Relaxed structures: AgCd

One point defect at a time was put into AgCd: Ag vacancy; Cd vacancy. The perfect cell has 32 atoms. Its lattice was held, and the atoms relaxed.

A neutral Ag vacancy in AgCd (Pm-3m), 32-atom cell, relaxed in r2SCAN (VASP):
{"group": "Fm-3m", "cell": {"a": 13.39}, "sites": [["Ag", "4b", 0, 0, 0.5], ["Ag", "8c", 0.25, 0.25, 0.25], ["Ag", "24d", 0, 0.25, 0.25], ["Ag", "24e", 0, 0, 0.252], ["Cd", "32f", 0.1202, 0.1202, 0.1202], ["Cd", "32f", 0.1257, 0.1257, 0.3743]]}

A neutral Ag vacancy in AgCd (Pm-3m), 32-atom cell, relaxed in PBEsol (Quantum ESPRESSO):
{"group": "Fm-3m", "cell": {"a": 13.224}, "sites": [["Ag", "4b", 0, 0, 0.5], ["Ag", "8c", 0.25, 0.25, 0.25], ["Ag", "24d", 0, 0.25, 0.25], ["Ag", "24e", 0, 0, 0.2524], ["Cd", "32f", 0.1201, 0.1201, 0.1201], ["Cd", "32f", 0.1257, 0.1257, 0.3743]]}

A neutral Cd vacancy in AgCd (Pm-3m), 32-atom cell, relaxed in r2SCAN (VASP):
{"group": "Fm-3m", "cell": {"a": 13.39}, "sites": [["Ag", "32f", 0.1199, 0.1199, 0.1199], ["Ag", "32f", 0.1251, 0.1251, 0.3749], ["Cd", "4b", 0, 0, 0.5], ["Cd", "8c", 0.25, 0.25, 0.25], ["Cd", "24d", 0, 0.25, 0.25], ["Cd", "24e", 0, 0, 0.2496]]}

A neutral Cd vacancy in AgCd (Pm-3m), 32-atom cell, relaxed in PBEsol (Quantum ESPRESSO):
{"group": "Fm-3m", "cell": {"a": 13.224}, "sites": [["Ag", "32f", 0.1199, 0.1199, 0.1199], ["Ag", "32f", 0.1252, 0.1252, 0.3748], ["Cd", "4b", 0, 0, 0.5], ["Cd", "8c", 0.25, 0.25, 0.25], ["Cd", "24d", 0, 0.25, 0.25], ["Cd", "24e", 0, 0, 0.2498]]}
